Monoclinic Sr2Mg2Pd2Sn3Ge from first principles

This crystal was derived from SrMgPdGe2 (I-4m2) by replacing 75% of the Ge by Sn in an ordered pattern.

How was it computed?
The DFT code relaxed the cell in r2SCAN, with the DFT code's soft PAW datasets, plane waves to 500 eV, Gaussian smearing of 0.1 eV. A copy was also relaxed with the hybrid HISS, PBEsol and the machine-learned potential PET-OMat-S.

Computing times, on virtual CPUs of a shared AMD EPYC server
Method | k-points | One run
r2SCAN | 6×6×6 | 3.4 min on 1 CPU
PBEsol | 6×6×6 | 93 s on 1 CPU
HISS | 6×6×6 | 1.8 min on 8 CPUs
PET-OMat-S | n/a | under 1 s on 1 CPU
One run is the wall time to compute the 10-atom cell from scratch, at fixed geometry with those k-points, plus any analysis of its bands, orbitals and charges, which differs between methods.

HISS tends to make a metal's bands too wide and its moments too large, so a GGA is often nearer to measurement. HISS is a doubly range-separated hybrid on PBE, with exact exchange only at middle range. The density of states is a broadened average over interpolated bands, and can be 20% or more from the value at the Fermi level itself.

What does the calculation predict?
Property | Method and value
Formation energy (eV/atom) | r2SCAN gives −0.615, PBEsol gives −0.595, PET-OMat-S gives −0.567
Volume per atom (Å³) | r2SCAN gives 24.04, HISS gives 23.96, PBEsol gives 23.44, PET-OMat-S gives 24.55
Bulk modulus (GPa) | PBEsol gives 61, PET-OMat-S gives 51
Density of states within 0.4 eV of E_F (states/eV per atom) | r2SCAN gives 0.39, HISS gives 0.32, PBEsol gives 0.41
Shear modulus (GPa) | PBEsol gives 25, PET-OMat-S gives 23
Debye temperature from elasticity (K) | PBEsol gives 235, PET-OMat-S gives 227

It has no band gap in r2SCAN. It has none in HISS either.

What is known of its stability?
At 0 K, r2SCAN finds no imaginary vibration at the zone centre.

Where are the atoms?
Monoclinic, C2 (No. 5), with a = 6.417 Å, b = 11.748 Å, c = 6.378 Å, β = 90.8°
Mg 4c (0.219, 0.2529, 0.227)
Sn 2a (0, 0.6207, 0), 2b (0, 0.1133, 1/2), 2b (0, 0.8672, 1/2)
Ge 2a (0, 0.3940, 0)
Sr 2a (0, 0.9899, 0), 2b (0, 0.4980, 1/2)
Pd 4c (0.227, 0.2556, 0.768)